Relaxed structures: ScPt3

In ScPt3, every Sc atom was replaced by Fe, Y or Lu. Each began in the structure of ScPt3, and the atoms and the lattice relaxed within its symmetry.

ScPt3 (Pm-3m), relaxed in rSCAN (VASP):
{"group": "Pm-3m", "cell": {"a": 3.984}, "sites": [["Pt", "3c", 0, 0.5, 0.5], ["Sc", "1a", 0, 0, 0]]}

FePt3 (Pm-3m), spin-polarized, not the ground state, relaxed in rSCAN (VASP):
{"group": "Pm-3m", "cell": {"a": 3.891}, "sites": [["Fe", "1a", 0, 0, 0], ["Pt", "3c", 0, 0.5, 0.5]]}

YPt3 (Pm-3m), relaxed in rSCAN (VASP):
{"group": "Pm-3m", "cell": {"a": 4.098}, "sites": [["Pt", "3c", 0, 0.5, 0.5], ["Y", "1a", 0, 0, 0]]}

LuPt3 (Pm-3m), relaxed in PBEsol (VASP):
{"group": "Pm-3m", "cell": {"a": 4.027}, "sites": [["Lu", "1a", 0, 0, 0], ["Pt", "3c", 0, 0.5, 0.5]]}

LuPt3 (Pm-3m), relaxed in PBE (GPAW):
{"group": "Pm-3m", "cell": {"a": 4.087}, "sites": [["Lu", "1a", 0, 0, 0], ["Pt", "3c", 0, 0.5, 0.5]]}

LuPt3 (Pm-3m), relaxed in rSCAN (VASP):
{"group": "Pm-3m", "cell": {"a": 4.06}, "sites": [["Lu", "1a", 0, 0, 0], ["Pt", "3c", 0, 0.5, 0.5]]}

YPt3 (Pm-3m), held on the lattice of ScPt3, relaxed in PBEsol (VASP):
{"group": "Pm-3m", "cell": {"a": 3.953}, "sites": [["Pt", "3c", 0, 0.5, 0.5], ["Y", "1a", 0, 0, 0]]}

YPt3 (Pm-3m), held on the lattice of ScPt3, relaxed in PBE (GPAW):
{"group": "Pm-3m", "cell": {"a": 4.005}, "sites": [["Pt", "3c", 0, 0.5, 0.5], ["Y", "1a", 0, 0, 0]]}

YPt3 (Pm-3m), held on the lattice of ScPt3, relaxed in rSCAN (VASP):
{"group": "Pm-3m", "cell": {"a": 3.984}, "sites": [["Pt", "3c", 0, 0.5, 0.5], ["Y", "1a", 0, 0, 0]]}
